Computed properties of Sc2GeHfO7 (Cm)

This crystal was built from Sc2GeSiO7 (Cm; itself made from In2Si2O7 by substitution) by replacing Si by Hf.

How was it computed?
r2SCAN: meta-GGA DFT (VASP), gave the structure
HSEsol: hybrid DFT (VASP), at the r2SCAN geometry
PBE: plane-wave DFT (VASP), relaxed for itself

Computing times, on virtual CPUs of a shared server
Method | k-points | One run
r2SCAN (VASP) | 5×5×6 | not given
r2SCAN (GPAW) | 5×5×6 | 13 min on 8 CPUs
PBE (VASP) | 5×5×6 | not given
MS2 (GPAW) | 5×5×6 | 15 min on 8 CPUs
HSEsol (VASP) | 3×3×3 | not given
One run is the wall time to compute the 11-atom cell from scratch, at fixed geometry with those k-points, plus any analysis of its bands, orbitals and charges, which differs between methods.

In r2SCAN, the valence edge lies off the points of symmetry and was only roughly located, which at times puts the hole mass 10% or more off.

What does the calculation predict?
Band gap (eV): r2SCAN gives 5.00, HSEsol gives 6.15, PBE gives 4.30
Formation energy (eV/atom): r2SCAN gives −3.278, PBE gives −3.002
Volume per atom (Å³): r2SCAN gives 13.52, PBE gives 13.86
Harmonic-mean electron mass (m_e): r2SCAN gives 1.747, PBE gives 1.638
Harmonic-mean hole mass (m_e): r2SCAN gives 3.12

In r2SCAN the gap is indirect; the valence edge is mainly O p; the conduction edge is mainly Sc d.

What is known of its stability?
At 0 K, PBE finds no imaginary vibration at the zone centre.

Where are the atoms?
The crystal is monoclinic (Cm). Its primitive cell in fractional coordinates:
a, b, c = 5.496, 5.496, 5.233 Å; α, β, γ = 96.97°, 96.97°, 106.18°
O 0.9434 0.5775 0.8104
O 0.4018 0.0675 0.2162
O 0.0675 0.4018 0.2162
O 0.5775 0.9434 0.8104
O 0.0142 0.0142 0.5265
O 0.5819 0.5819 0.2263
O 0.4313 0.4313 0.6975
Hf 0.7399 0.7399 0.5928
Sc 0.3107 0.695 0.0003
Sc 0.695 0.3107 0.0003
Ge 0.2369 0.2369 0.4029

Hf has 5 O at 1.91 to 2.21 Å; Sc has 6 O at 2.03 to 2.30 Å; Ge has 4 O at 1.72 to 1.80 Å.